Relaxed structures: GaAlSb2

In GaAlSb2, a fraction x of the Sb atoms was replaced by As. Every composition used one cell of 8 atoms with 4 of these sites, and the atoms and the lattice relaxed.

GaAlAs2 (R3m), relaxed in PBE (VASP):
{"group": "R3m", "cell": {"a": 4.076, "c": 19.769}, "sites": [["Al", "3a", 0, 0, 0.9995], ["As", "3a", 0, 0, 0.1248], ["As", "3a", 0, 0, 0.6258], ["Ga", "3a", 0, 0, 0.4999]]}
